Relaxed structures from a DFT study of interstitial P in ZnSe (F-43m)

They can include metastable forms and reference structures, such as a clean host or a free molecule. Learned potentials proposed many of the starting structures, and made any amorphous part.

A periodic cell (PSe64Zn64, atomic moments summing to 0.6 μB), relaxed in r2SCAN:
129
Lattice="-11.333 0 11.333 0 11.333 11.333 -11.333 11.333 0" pbc="T T T"
Zn -2.879 2.881 0.021
Zn -5.644 5.632 0.01
Zn -0.296 0.403 0.36
Zn -5.701 2.853 2.846
Zn -2.862 5.689 2.838
Zn -8.512 11.31 2.821
Zn -0.041 2.887 2.877
Zn -8.504 5.648 2.86
Zn -2.978 0.077 2.966
Se -7.088 7.095 4.247
Se -9.93 9.914 4.239
Se -4.268 4.262 4.258
Se -12.773 12.777 4.283
Zn -0.035 5.589 5.593
Zn -5.671 0.019 5.662
Zn -2.863 2.849 5.693
Zn -8.509 2.856 5.678
Zn -11.341 5.671 5.67
Zn -5.671 5.696 5.672
Zn -8.505 8.512 5.661
Zn -11.345 11.33 5.662
Zn -8.489 14.125 5.65
Se -7.088 4.272 7.087
Se -9.921 7.091 7.077
Se -4.243 7.093 7.088
Se -12.756 9.913 7.082
Se -7.077 9.914 7.078
Se -9.916 12.734 7.076
Se -15.604 12.757 7.1
Se -12.761 15.574 7.088
Zn -8.437 0.103 8.451
Zn -11.329 2.867 8.509
Zn -5.674 2.864 8.508
Zn -8.501 5.694 8.5
Zn -11.337 8.502 8.499
Zn -5.66 8.509 8.502
Zn -14.177 11.331 8.499
Zn -8.499 11.323 8.495
Zn -2.805 11.297 8.517
Zn -5.649 14.122 8.489
Zn -11.333 14.156 8.494
Zn -8.481 16.939 8.462
Zn -14.17 16.997 8.509
Se -9.921 4.277 9.919
Se -12.757 7.084 9.914
Se -7.076 7.09 9.919
Se -15.598 9.909 9.908
Se -9.918 9.91 9.915
Se -4.238 9.911 9.927
Se -12.753 12.74 9.914
Se -7.081 12.733 9.913
Se -18.412 12.788 9.932
Se -15.58 15.583 9.924
Se -9.914 15.57 9.908
Se -12.738 18.399 9.885
Se -10.788 21.026 10.91
Zn -8.5 2.883 11.327
Zn -11.345 5.682 11.339
Zn -5.657 5.676 11.335
Zn -14.174 8.504 11.327
Zn -8.5 8.501 11.332
Zn -17.009 11.331 11.323
Zn -11.336 11.327 11.332
Zn -5.665 11.329 11.337
Zn -14.166 14.159 11.335
Zn -8.502 14.156 11.326
Zn -11.331 16.999 11.327
Zn -8.436 19.722 11.286
Zn -14.13 19.849 11.339
Se -15.599 7.091 12.743
Se -18.448 9.902 12.707
Se -12.753 9.909 12.748
Se -15.585 12.733 12.744
Se -9.918 12.741 12.749
Se -18.397 15.585 12.749
Se -12.746 15.572 12.746
Se -7.098 15.582 12.75
Se -15.561 18.41 12.739
Se -12.772 4.274 12.759
Se -9.916 7.082 12.751
Se -7.083 9.913 12.751
Se -4.289 12.78 12.761
Se -21.217 12.873 12.843
Se -9.901 18.371 12.778
Se -12.953 21.297 12.951
Zn -5.661 8.487 14.146
Zn -8.495 5.662 14.153
Zn -17.019 8.516 14.151
Zn -11.333 8.501 14.167
Zn -14.165 11.33 14.166
Zn -8.503 11.33 14.171
Zn -16.995 14.151 14.16
Zn -11.336 14.158 14.167
Zn -14.165 16.986 14.164
Zn -11.357 19.843 14.152
Se -12.76 7.084 15.578
Se -15.579 9.904 15.576
Se -9.913 9.907 15.589
Se -18.404 12.714 15.563
Se -12.743 12.732 15.587
Se -7.104 12.76 15.593
Se -21.223 15.558 15.569
Se -15.569 15.553 15.575
Se -9.931 15.576 15.594
Se -18.391 18.386 15.558
Se -12.751 18.404 15.579
Se -15.632 21.225 15.628
Zn -14.153 8.513 17.011
Zn -16.985 11.325 16.996
Zn -11.323 11.326 17.011
Zn -14.157 14.149 17
Zn -16.988 16.973 16.986
Zn -19.806 19.809 16.968
Zn -14.16 19.821 17
Se -21.201 18.251 18.263
Se -12.701 9.886 18.442
Se -15.549 12.711 18.419
Se -9.93 12.781 18.417
Se -18.385 15.525 18.39
Se -12.752 15.578 18.413
Se -15.574 18.39 18.402
Se -18.373 21.237 18.351
Zn -22.575 19.664 19.684
Zn -14.162 16.996 19.829
Zn -16.991 19.83 19.795
P -20.695 20.849 20.59
Se -12.808 12.83 21.249
Se -15.591 15.576 21.229
Se -18.349 18.324 21.203

A periodic cell (PSe64Zn64, charge +2, atomic moments summing to 0.6 μB), relaxed in r2SCAN:
129
Lattice="-11.333 0 11.333 0 11.333 11.333 -11.333 11.333 0" pbc="T T T"
Zn -5.65 5.66 0.028
Zn -8.309 8.373 0.067
P -10.186 10.61 0.638
Zn -8.498 5.679 2.844
Zn -5.706 2.878 2.857
Zn -0.123 2.886 2.906
Zn -2.819 5.67 2.852
Zn -11.319 8.475 2.864
Zn -5.585 8.457 2.882
Zn -8.342 11.274 2.943
Se -7.078 7.09 4.249
Se -9.92 9.932 4.236
Se -4.243 4.257 4.251
Se -12.771 12.718 4.254
Zn -8.492 2.884 5.638
Zn -5.699 0.044 5.69
Zn -2.83 2.866 5.674
Zn -5.653 5.684 5.663
Zn -14.17 8.502 5.672
Zn -8.503 8.491 5.663
Zn -2.814 8.489 5.674
Zn -11.332 11.328 5.695
Zn -5.665 11.303 5.67
Zn -8.511 14.159 5.684
Zn -11.336 17.001 5.674
Se -7.068 4.266 7.07
Se -9.929 7.087 7.066
Se -4.241 7.092 7.087
Se -12.751 9.91 7.076
Se -7.106 9.913 7.074
Se -9.925 12.75 7.085
Se -15.558 12.76 7.069
Se -12.745 15.592 7.092
Zn -8.341 0.178 8.371
Zn -5.589 2.897 8.449
Zn -2.95 11.304 8.42
Zn -11.284 2.885 8.451
Zn -14.165 5.683 8.495
Zn -8.496 5.69 8.459
Zn -2.821 5.689 8.493
Zn -16.963 8.516 8.484
Zn -11.33 8.506 8.496
Zn -5.706 8.481 8.471
Zn -0.076 8.464 8.476
Zn -14.147 11.346 8.492
Zn -8.512 11.331 8.502
Zn -11.338 14.169 8.505
Zn -5.704 14.168 8.498
Zn -8.509 16.985 8.505
Se -9.917 4.27 9.896
Se -12.744 7.081 9.907
Se -7.104 7.078 9.908
Se -15.553 9.913 9.902
Se -9.922 9.916 9.912
Se -4.305 9.914 9.902
Se -18.3 12.78 9.887
Se -12.745 12.753 9.913
Se -7.104 12.753 9.916
Se -15.553 15.608 9.914
Se -9.923 15.586 9.918
Se -12.756 18.44 9.959
Zn -8.375 2.924 11.173
Zn -5.708 5.637 11.299
Zn -11.329 5.694 11.325
Zn -3.034 8.376 11.288
Zn -14.144 8.502 11.331
Zn -8.514 8.504 11.324
Zn -16.915 11.335 11.331
Zn -11.331 11.339 11.331
Zn -5.718 11.336 11.336
Zn -14.146 14.177 11.323
Zn -8.51 14.172 11.339
Zn -11.329 16.982 11.339
Zn -1.049 11.295 11.413
Zn -2.945 14.248 11.355
Se -12.749 4.239 12.723
Se -15.545 7.069 12.748
Se -9.925 7.085 12.747
Se -12.745 9.92 12.747
Se -21.068 12.751 12.681
Se -9.92 12.756 12.748
Se -9.915 18.434 12.734
Se -18.307 9.899 12.773
Se -7.105 9.915 12.752
Se -15.554 12.765 12.753
Se -4.307 12.777 12.752
Se -18.43 15.569 12.75
Se -12.747 15.592 12.751
Se -7.101 15.6 12.752
Se -15.678 18.347 12.781
Se -13.145 21.058 12.972
Zn -8.522 5.67 14.148
Zn -11.336 8.511 14.16
Zn -5.728 8.491 14.174
Zn -14.144 11.338 14.165
Zn -8.511 11.347 14.163
Zn -16.974 14.175 14.152
Zn -11.327 14.175 14.159
Zn -14.171 16.99 14.164
Zn -3.051 11.404 14.311
Se -12.727 7.083 15.588
Se -15.544 9.921 15.6
Se -9.922 9.923 15.58
Se -18.373 12.777 15.612
Se -12.74 12.76 15.582
Se -7.1 12.764 15.584
Se -21.257 15.551 15.563
Se -15.586 15.587 15.583
Se -9.926 15.605 15.573
Se -18.458 18.395 15.593
Se -12.765 18.411 15.583
Se -15.68 21.218 15.65
Zn -8.516 8.515 16.987
Zn -11.329 11.344 16.975
Zn -14.169 14.167 16.981
Zn -17.009 17.001 16.995
Zn -11.34 17.003 16.995
Se -12.741 9.943 18.433
Se -15.626 12.771 18.384
Se -9.914 12.778 18.389
Se -18.436 15.589 18.407
Se -12.759 15.58 18.412
Se -21.25 18.439 18.443
Se -15.582 18.409 18.404
Se -18.414 21.245 18.41
Se -12.917 12.851 21.143
Se -15.622 15.611 21.221
Se -18.357 18.378 21.214
Se -20.999 21.277 21.181

A periodic cell (PSe64Zn64, charge +3), relaxed in r2SCAN:
129
Lattice="-11.333 0 11.333 0 11.333 11.333 -11.333 11.333 0" pbc="T T T"
P -0.973 1.828 0.949
Zn -5.697 8.501 2.849
Zn -14.143 11.334 2.821
Zn -8.429 11.173 2.99
Zn -3.091 5.861 3.072
Zn -11.277 14.238 3.265
Se -7.097 7.072 4.247
Se -4.284 4.195 4.281
Se -9.973 9.879 4.279
Se -12.77 12.718 4.328
Zn -5.692 5.671 5.68
Zn -8.498 8.48 5.679
Zn -2.871 8.499 5.67
Zn -5.695 11.316 5.66
Zn -8.493 14.141 5.733
Zn -14.192 14.167 5.749
Zn -11.365 17.008 5.724
Zn -11.333 11.294 5.754
Se -7.08 4.234 7.073
Se -9.933 7.084 7.076
Se -4.261 7.075 7.086
Se -12.776 9.893 7.111
Se -7.095 9.911 7.085
Se -15.598 12.726 7.103
Se -9.929 12.742 7.109
Se -12.756 15.573 7.106
Zn -8.44 0.032 8.431
Zn -11.229 2.925 8.427
Zn -14.129 5.724 8.441
Zn -8.442 5.725 8.436
Zn -3.049 11.141 8.367
Zn -5.661 2.839 8.501
Zn -2.859 5.654 8.505
Zn -16.995 8.504 8.493
Zn -11.328 8.501 8.505
Zn -5.693 8.482 8.492
Zn -14.175 11.328 8.526
Zn -8.52 11.309 8.509
Zn -5.744 14.132 8.489
Zn -11.349 14.154 8.533
Zn -8.526 16.983 8.507
Zn -11.367 19.755 8.471
Se -9.861 4.301 9.859
Se -12.763 7.082 9.926
Se -7.083 7.085 9.927
Se -15.6 9.904 9.929
Se -9.931 9.907 9.927
Se -18.416 12.739 9.915
Se -12.764 12.738 9.93
Se -7.118 12.738 9.924
Se -15.59 15.572 9.921
Se -9.927 15.572 9.921
Se -12.758 18.382 9.918
Se -4.289 9.878 9.968
Zn -8.424 2.932 11.229
Zn -11.237 5.733 11.229
Zn -11.279 22.222 11.211
Zn -5.662 5.663 11.321
Zn -14.164 8.527 11.336
Zn -8.51 8.503 11.327
Zn -16.991 11.337 11.34
Zn -11.345 11.333 11.336
Zn -5.758 11.3 11.328
Zn -14.175 14.159 11.336
Zn -8.54 14.154 11.344
Zn -11.351 16.96 11.342
Zn -5.749 17.013 11.341
Zn -14.197 19.744 11.328
Zn -3.308 14.33 11.379
Zn -8.492 19.758 11.354
Se -12.659 4.116 12.657
Se -15.61 7.08 12.724
Se -18.446 9.914 12.735
Se -21.349 12.824 12.65
Se -7.11 15.569 12.75
Se -9.932 7.081 12.757
Se -12.765 9.917 12.756
Se -7.113 9.896 12.773
Se -15.594 12.741 12.754
Se -9.937 12.737 12.758
Se -4.333 12.713 12.783
Se -18.416 15.578 12.754
Se -12.765 15.563 12.757
Se -15.601 18.388 12.769
Se -9.926 18.38 12.751
Se -12.762 21.163 12.76
Zn -8.444 5.728 14.127
Zn -11.344 8.526 14.154
Zn -5.655 8.511 14.166
Zn -14.184 11.331 14.167
Zn -8.535 11.328 14.171
Zn -16.989 14.162 14.158
Zn -11.348 14.156 14.166
Zn -5.759 14.165 14.201
Zn -14.175 16.97 14.17
Zn -8.517 16.979 14.182
Zn -11.33 19.742 14.194
Se -12.742 7.08 15.591
Se -15.603 9.913 15.583
Se -9.937 9.902 15.593
Se -12.769 12.738 15.582
Se -7.112 12.722 15.599
Se -18.448 12.762 15.575
Se -15.601 15.566 15.592
Se -9.932 15.566 15.585
Se -18.399 18.432 15.586
Se -12.773 18.385 15.597
Se -15.558 21.265 15.558
Se -21.147 15.684 15.668
Zn -8.498 8.505 16.991
Zn -11.353 11.338 16.978
Zn -5.65 11.331 16.981
Zn -14.165 14.163 16.977
Zn -8.511 14.17 16.991
Zn -17 17 16.994
Zn -11.33 16.99 16.994
Zn -14.169 19.839 16.987
Se -12.751 9.909 18.423
Se -9.925 12.736 18.407
Se -15.604 12.762 18.418
Se -18.421 15.589 18.418
Se -12.759 15.568 18.417
Se -21.244 18.408 18.404
Se -15.589 18.428 18.398
Se -18.393 21.24 18.389
Se -15.678 15.681 21.141
Se -21.138 21.134 21.125
Se -18.426 18.413 21.226
Se -12.633 12.808 21.35

A periodic cell (PSe27Zn27, charge -1), relaxed in r2SCAN:
55
Lattice="-8.4998 0 8.4998 0 8.4998 8.4998 -8.4998 8.4998 0" pbc="T T T"
Zn -2.877 5.692 2.819
Zn -5.79 8.581 2.803
Zn -8.79 11.148 3.115
Se -4.235 4.212 4.225
Se -7.124 7.093 4.25
Se -10.136 9.724 4.493
Zn -5.58 5.79 5.506
Zn -0.022 5.721 5.727
Zn -11.414 11.329 5.749
Zn -5.728 11.314 5.686
Zn -8.557 8.361 5.785
Se -6.968 4.322 6.772
Se -4.194 7.152 7.005
Se -12.725 9.76 7.081
Se -7.101 9.834 7.113
Se -9.901 12.725 7.075
Se -9.858 6.854 7.219
Zn -5.192 3.169 8.069
Zn -2.621 5.879 8.381
Zn -8.483 0.161 8.524
Zn -11.274 8.373 8.521
Zn -5.675 8.416 8.509
Zn -8.499 11.301 8.499
Zn -2.872 11.312 8.533
Zn -5.694 14.181 8.509
Zn -8.322 5.27 8.616
Se -15.183 11.623 9.821
Se -12.401 12.966 9.787
Se -7.055 6.94 9.916
Se -12.812 7.105 9.949
Se -9.896 9.848 9.907
Se -4.268 9.833 9.931
Se -7.095 12.724 9.922
Se -9.859 15.654 9.945
Se -10.02 4.158 10.037
P -16.046 9.664 10.33
Zn -11.32 11.354 11.246
Zn -8.476 8.404 11.287
Zn -5.669 11.298 11.318
Zn -14.231 13.837 11.263
Zn -8.512 14.165 11.336
Zn -11.421 16.881 11.386
Se -9.94 7.091 12.749
Se -7.075 9.837 12.706
Se -12.792 9.983 12.673
Se -9.923 12.726 12.725
Se -12.834 15.391 12.738
Se -15.738 12.698 12.895
Zn -11.335 8.623 14.08
Zn -8.461 11.328 14.081
Zn -14.183 16.904 14.117
Zn -11.337 14.125 14.205
Se -9.912 9.98 15.545
Se -12.8 12.707 15.616
Se -15.621 15.628 15.634

A periodic cell (PSe27Zn27, charge +1), relaxed in r2SCAN:
55
Lattice="-8.4998 0 8.4998 0 8.4998 8.4998 -8.4998 8.4998 0" pbc="T T T"
Zn -0.048 2.815 2.774
Zn -2.84 5.653 2.827
Zn -5.71 8.493 2.846
Zn -5.598 2.778 2.891
Se -7.125 7.05 4.237
Se -9.915 9.862 4.203
Se -4.245 4.257 4.284
Zn -5.62 0.098 5.566
Zn -11.357 11.185 5.565
Zn -5.732 5.661 5.674
Zn -8.546 8.448 5.651
Zn -2.866 8.501 5.704
Zn -5.68 11.33 5.68
Se -7.104 9.859 7.046
Se -7.137 4.236 7.08
Se -9.966 7.069 7.081
Se -4.327 7.084 7.078
Se -12.811 9.91 7.094
P -10.649 12.524 7.293
Se -8.707 13.354 7.494
Zn -5.77 2.808 8.508
Zn -14.146 5.705 8.51
Zn -8.545 5.667 8.49
Zn -11.386 8.488 8.469
Zn -5.709 8.499 8.508
Zn -0.084 8.48 8.497
Zn -2.879 11.334 8.494
Zn -3.151 5.647 8.641
Zn -8.324 11.137 8.661
Se -9.956 4.24 9.903
Se -12.75 7.092 9.946
Se -7.158 7.104 9.909
Se -15.646 9.852 9.914
Se -10.009 9.949 9.904
Se -4.266 9.886 9.909
Se -10.003 15.51 9.884
Se -12.95 12.692 10.037
Se -6.992 12.734 10.032
Zn -5.759 5.72 11.344
Zn -8.556 8.546 11.298
Zn -2.847 8.459 11.295
Zn -8.562 14.158 11.33
Zn -11.424 11.357 11.382
Se -9.943 7.106 12.737
Se -7.134 9.933 12.725
Se -15.578 12.681 12.683
Se -12.778 15.581 12.726
Se -12.788 9.874 12.775
Se -9.971 12.743 12.752
Zn -8.162 5.939 13.82
Zn -8.551 11.34 14.163
Zn -11.384 14.17 14.161
Se -9.957 9.911 15.586
Se -12.793 12.748 15.586
Se -15.473 15.745 15.566

A periodic cell (PSe27Zn27, charge +1), relaxed in r2SCAN:
55
Lattice="-8.4998 0 8.4998 0 8.4998 8.4998 -8.4998 8.4998 0" pbc="T T T"
Zn -2.929 5.761 2.921
Zn -0.261 3.129 3.16
Se -7.094 7.09 4.235
Se -4.248 4.212 4.254
Se -9.934 9.862 4.258
Zn -5.58 5.763 5.57
Zn -8.48 8.491 5.693
Zn -11.333 11.299 5.667
Zn -5.638 11.295 5.742
Zn -8.52 14.133 5.679
Se -7.039 4.347 6.927
Se -9.928 7.072 7.077
Se -4.217 7.072 7.092
Se -12.745 9.864 7.066
Se -7.077 9.879 7.112
Se -9.918 12.696 7.08
Zn -5.334 3.132 8.246
Zn -8.571 16.741 8.44
Zn -8.516 5.691 8.484
Zn -11.312 8.493 8.523
Zn -5.659 8.463 8.509
Zn -8.493 11.313 8.511
Zn -2.824 11.277 8.519
Zn -11.32 14.131 8.478
Zn -5.653 14.12 8.51
Se -7.557 2.771 9.437
Se -7.08 7.035 9.92
Se -12.763 7.086 9.907
P -15.608 9.266 9.892
Se -9.892 9.879 9.928
Se -4.254 9.878 9.925
Se -7.078 12.717 9.924
Se -10.073 4.35 9.96
Se -12.658 12.752 9.977
Se -9.971 15.473 9.955
Zn -8.492 8.463 11.34
Zn -2.864 8.457 11.315
Zn -5.669 11.31 11.331
Zn -14.171 14.144 11.333
Zn -8.491 14.119 11.349
Zn -14.066 8.526 11.428
Zn -11.263 11.296 11.366
Se -7.077 9.88 12.745
Se -9.909 7.073 12.784
Se -12.702 9.927 12.8
Se -15.527 12.745 12.841
Se -9.886 12.716 12.789
Se -12.745 15.538 12.758
Zn -5.689 8.458 14.137
Zn -11.295 8.505 14.206
Zn -8.483 11.276 14.176
Zn -11.331 14.134 14.17
Se -15.55 15.478 15.535
Se -9.871 9.853 15.63
Se -12.713 12.716 15.616

A periodic cell (PSe27Zn27, charge +3), relaxed in r2SCAN:
55
Lattice="-8.4998 0 8.4998 0 8.4998 8.4998 -8.4998 8.4998 0" pbc="T T T"
Zn -2.957 5.773 2.957
Zn -5.491 8.322 3.008
Zn -8.562 11.381 3.068
Se -7.119 7.071 4.244
Se -4.249 4.207 4.252
Se -9.944 9.869 4.277
Zn -5.541 5.772 5.549
Zn -2.983 8.344 5.516
Zn -8.499 8.514 5.696
Zn -11.313 11.327 5.689
Zn -5.71 11.323 5.709
Zn -8.512 14.125 5.7
Se -7.037 4.247 7.041
Se -9.94 7.078 7.059
Se -4.237 7.071 7.12
Se -12.725 9.867 7.055
Se -7.09 9.896 7.093
Se -9.911 12.719 7.092
Zn -13.93 11.38 8.44
P -8.501 2.807 8.499
Zn -8.501 5.841 8.499
Zn -11.303 8.513 8.499
Zn -5.695 8.51 8.499
Zn -8.5 11.316 8.5
Zn -3.06 11.357 8.55
Zn -11.303 14.126 8.494
Zn -5.698 14.121 8.509
Zn -8.515 16.719 8.492
Se -15.653 9.941 9.843
Se -12.759 7.071 9.877
Se -7.06 7.078 9.94
Se -9.909 9.896 9.909
Se -4.278 9.866 9.95
Se -7.088 12.718 9.914
Se -12.726 12.763 9.948
Se -9.961 4.251 9.963
Se -9.948 15.53 9.957
Zn -8.503 8.508 11.303
Zn -11.291 11.324 11.291
Zn -5.69 11.327 11.316
Zn -8.49 14.12 11.309
Zn -14.159 14.174 11.345
Zn -11.349 16.98 11.348
Se -7.056 9.863 12.726
Se -9.944 12.757 12.734
Se -9.881 7.069 12.761
Se -12.748 9.961 12.752
Se -15.557 12.762 12.776
Se -12.752 15.566 12.751
Zn -8.459 11.35 13.946
Zn -11.349 14.172 14.154
Zn -14.157 16.978 14.154
Se -9.873 9.912 15.638
Se -12.77 12.758 15.558
Se -15.551 15.532 15.555

A periodic cell (PSe27Zn27, charge +3), relaxed in r2SCAN:
55
Lattice="-8.4998 0 8.4998 0 8.4998 8.4998 -8.4998 8.4998 0" pbc="T T T"
Zn -0.079 2.892 2.93
Zn -2.855 5.689 2.864
Se -4.238 4.216 4.242
Se -7.058 7.063 4.221
Se -9.867 9.863 4.213
Zn -2.735 2.861 5.578
Zn -5.515 5.767 5.578
Zn -8.418 8.512 5.641
Zn -0.016 5.687 5.704
Zn -5.643 11.323 5.719
Se -12.513 9.677 6.862
Se -9.877 7.061 6.992
Se -4.234 7.124 7.077
Se -7.076 9.907 7.087
Se -9.898 12.714 7.085
Se -6.954 4.164 7.159
Zn -13.859 10.908 8.207
Zn -2.74 5.762 8.36
Zn -11.234 8.406 8.525
Zn -5.64 8.55 8.484
Zn -8.464 11.334 8.502
Zn -2.876 11.322 8.489
Zn -5.655 14.15 8.502
Zn -8.691 5.821 8.587
P -6.697 4.051 9.522
Se -12.811 12.673 9.803
Se -9.948 4.232 9.919
Se -12.728 7.067 9.895
Se -7.059 7.086 9.912
Se -9.898 9.9 9.895
Se -4.242 9.906 9.924
Se -15.514 9.955 9.864
Se -7.057 12.729 9.902
Se -9.876 15.56 9.9
Zn -2.796 8.508 11.263
Zn -5.66 11.336 11.306
Zn -8.45 14.142 11.291
Zn -14.06 8.462 11.371
Zn -8.534 8.524 11.38
Zn -11.264 11.211 11.417
Zn -5.724 5.801 11.523
Se -7.044 9.898 12.742
Se -9.884 12.742 12.724
Se -12.652 15.563 12.723
Se -9.905 7.063 12.757
Se -12.747 9.911 12.782
Se -15.569 12.734 12.798
Zn -5.68 8.406 14.082
Zn -11.3 8.502 14.15
Zn -8.588 11.197 14.086
Zn -11.324 14.102 14.162
Se -9.931 9.911 15.597
Se -12.737 12.751 15.585
Se -15.545 15.567 15.578
Zn -8.525 8.458 16.906

A periodic cell (PSe27Zn27, charge +3), relaxed in r2SCAN:
55
Lattice="-8.4998 0 8.4998 0 8.4998 8.4998 -8.4998 8.4998 0" pbc="T T T"
Zn -2.929 0.156 2.926
Zn -5.565 2.884 2.876
Zn -8.569 5.614 3.096
Se -4.232 4.379 4.224
Se -7.109 7.141 4.237
Se -9.885 9.977 4.241
Zn -5.51 0.186 5.511
Zn -2.878 2.882 5.543
Zn -5.667 5.778 5.649
Zn -8.36 2.91 5.654
Zn -11.321 5.716 5.691
Zn -8.504 8.549 5.682
Zn -2.834 8.486 5.667
Se -12.682 9.992 7.047
Se -7.06 4.353 7.057
Se -9.911 7.129 7.066
Se -4.256 7.135 7.101
Se -7.078 9.948 7.074
Se -9.892 12.863 7.11
Zn -5.633 2.928 8.349
P -8.426 0.13 8.476
Zn -3.118 5.599 8.548
Zn -14.012 5.726 8.509
Zn -8.481 5.765 8.477
Zn -5.691 8.549 8.501
Zn -11.279 8.568 8.465
Zn -8.491 11.286 8.488
Zn -11.337 2.944 8.581
Zn -8.657 14.395 8.649
Se -15.586 9.993 9.796
Se -9.894 4.346 9.895
Se -7.067 7.127 9.912
Se -12.715 7.183 9.896
Se -9.915 9.967 9.915
Se -4.254 9.975 9.893
Se -7.112 12.869 9.89
Se -12.866 12.647 9.981
Se -10.249 15.295 10.216
Zn -8.567 2.957 11.338
Zn -5.692 5.718 11.321
Zn -11.304 5.768 11.296
Zn -14.158 8.502 11.335
Zn -8.469 8.566 11.277
Zn -11.344 11.322 11.353
Se -9.899 7.178 12.712
Se -7.053 9.986 12.691
Se -15.564 12.765 12.746
Se -12.747 15.586 12.749
Se -12.76 9.914 12.776
Se -9.969 12.648 12.873
Zn -8.518 5.722 14.01
Zn -14.167 11.353 14.172
Se -15.505 15.729 15.503
Se -9.783 9.947 15.631
Se -12.733 12.76 15.571

A periodic cell (PSe27Zn27, atomic moments summing to 0.6 μB), relaxed in r2SCAN:
55
Lattice="-8.4998 0 8.4998 0 8.4998 8.4998 -8.4998 8.4998 0" pbc="T T T"
Zn -2.796 2.836 0.057
Zn -5.629 5.651 0.085
Zn -8.526 8.483 0.106
Zn -5.637 2.836 2.905
Zn -8.49 5.643 2.892
Zn -11.33 8.501 2.904
Zn -5.652 8.454 2.928
Se -4.161 4.449 4.096
Se -9.788 9.865 4.244
Se -7.051 7.01 4.328
Zn -2.426 3.123 5.364
Zn -8.459 2.797 5.714
Zn -11.297 5.646 5.705
Zn -5.601 5.614 5.725
Zn -8.412 8.482 5.719
Zn -2.796 8.501 5.715
Se -4.497 2.163 5.925
Se -9.852 7.053 7.097
Se -4.216 7.069 7.126
Se -7.021 9.908 7.125
Se -9.843 12.78 7.141
Se -7.027 4.181 7.152
P -13.113 9.471 7.736
Zn -8.425 5.642 8.494
Zn -11.241 8.441 8.505
Zn -8.444 11.321 8.528
Zn -11.345 14.147 8.547
Zn -5.618 8.498 8.556
Zn -14.278 11.227 8.731
Se -9.848 4.258 9.932
Se -7.044 7.062 9.94
Se -9.905 9.921 9.908
Se -12.731 7.077 9.976
Se -4.214 9.915 9.983
Se -12.746 12.704 9.957
Se -7.066 12.727 9.973
Se -9.938 15.53 9.993
Se -15.684 9.844 10.124
Zn -11.192 5.788 11.258
Zn -8.512 8.49 11.289
Zn -11.313 11.316 11.369
Zn -16.972 11.391 11.413
Zn -14.12 14.175 11.369
Se -7.146 9.853 12.72
Se -9.856 7.104 12.79
Se -12.721 9.894 12.801
Se -9.893 12.703 12.804
Se -15.533 12.771 12.813
Se -12.732 15.567 12.825
Zn -14.115 11.343 14.211
Zn -16.955 14.194 14.206
Zn -14.235 16.915 14.22
Se -12.713 12.748 15.645
Se -9.889 9.895 15.652
Se -15.606 15.537 15.691

A periodic cell (PSe27Zn27, charge +2, atomic moments summing to 0.6 μB), relaxed in r2SCAN:
55
Lattice="-8.4998 0 8.4998 0 8.4998 8.4998 -8.4998 8.4998 0" pbc="T T T"
Zn -2.876 5.617 2.803
Zn -5.724 8.455 2.788
Zn -5.66 2.781 2.979
Zn -8.582 5.728 2.996
Se -9.955 9.921 4.183
Se -4.242 4.246 4.315
Se -7.082 7.084 4.31
Zn -8.688 8.406 5.537
Zn -2.926 2.691 5.617
Zn -5.713 5.628 5.716
Zn -2.837 8.483 5.697
Se -7.146 9.822 6.906
Se -7.131 4.216 7.092
Se -9.974 7.051 7.072
Se -4.29 7.077 7.104
Se -12.814 9.859 7.085
P -7.642 12.016 7.051
Se -9.936 12.586 7.121
Zn -5.721 2.807 8.476
Zn -8.544 5.651 8.473
Zn -11.419 8.442 8.457
Zn -0.04 8.489 8.486
Zn -2.861 11.313 8.482
Zn -5.709 14.136 8.512
Zn -5.64 8.496 8.597
Zn -2.945 5.789 8.655
Zn -8.757 11.535 9.195
Se -9.963 4.23 9.88
Se -12.79 7.029 9.913
Se -7.139 7.094 9.87
Se -15.608 9.869 9.889
Se -4.293 9.951 9.941
Se -12.768 12.7 9.884
Se -10.034 9.786 10.011
Se -9.918 15.584 9.964
Se -7.048 12.831 10.185
Zn -8.535 2.815 11.233
Zn -5.65 5.719 11.219
Zn -2.9 8.501 11.325
Zn -8.496 8.462 11.384
Zn -11.398 11.319 11.374
Se -15.573 12.756 12.577
Se -9.989 7.049 12.73
Se -12.754 9.813 12.707
Se -12.791 15.561 12.732
Se -7.133 9.874 12.799
Se -9.986 12.715 12.784
Zn -14.029 11.397 13.93
Zn -8.429 5.772 13.987
Zn -8.554 11.321 14.185
Zn -11.401 14.161 14.165
Zn -14.211 16.95 14.166
Se -9.951 9.883 15.594
Se -12.801 12.702 15.576
Se -15.629 15.529 15.594

A periodic cell (PSe27Zn27, charge +3), relaxed in HSE06:
55
Lattice="-8.4998 0 8.4998 0 8.4998 8.4998 -8.4998 8.4998 0" pbc="T T T"
Zn -5.642 5.629 0.024
P -0.933 1.799 0.971
Zn -8.437 5.594 2.85
Zn -11.229 8.511 2.803
Zn -5.681 2.825 2.86
Zn -3.013 5.848 3.05
Zn -5.602 8.391 2.953
Zn -8.397 11.407 3.27
Se -4.211 4.192 4.269
Se -7.081 7.053 4.269
Se -9.879 9.875 4.325
Zn -8.349 2.915 5.623
Zn -11.219 5.724 5.606
Zn -5.579 5.699 5.638
Zn -2.963 8.371 5.585
Zn -14.043 8.547 5.598
Zn -8.447 8.463 5.736
Zn -11.291 11.329 5.727
Zn -5.651 11.288 5.704
Zn -8.481 14.128 5.683
Se -6.982 4.293 7.04
Se -9.882 7.056 7.125
Se -4.21 7.059 7.138
Se -12.702 9.895 7.108
Se -7.045 9.902 7.101
Se -9.855 12.726 7.093
Zn -5.555 2.925 8.404
Zn -8.373 5.691 8.427
Zn -8.378 16.554 8.377
Zn -11.261 8.523 8.511
Zn -5.681 8.472 8.503
Zn -8.457 11.318 8.511
Zn -11.287 14.105 8.495
Zn -3.253 11.484 8.552
Se -9.778 4.068 9.848
Se -15.655 9.978 9.801
Se -12.737 7.097 9.891
Se -7.067 7.058 9.937
Se -9.87 9.912 9.92
Se -12.701 12.721 9.927
Se -7.034 12.721 9.913
Se -9.859 15.5 9.925
Se -4.267 9.867 9.958
Zn -8.462 8.524 11.307
Zn -11.26 11.331 11.313
Zn -14.049 14.228 11.279
Se -12.725 9.94 12.739
Se -12.646 15.61 12.707
Se -9.849 7.094 12.777
Se -7.059 9.888 12.761
Se -9.871 12.71 12.764
Se -15.413 12.846 12.808
Se -12.751 12.84 15.468
Se -15.403 15.491 15.452
Se -9.73 9.955 15.717
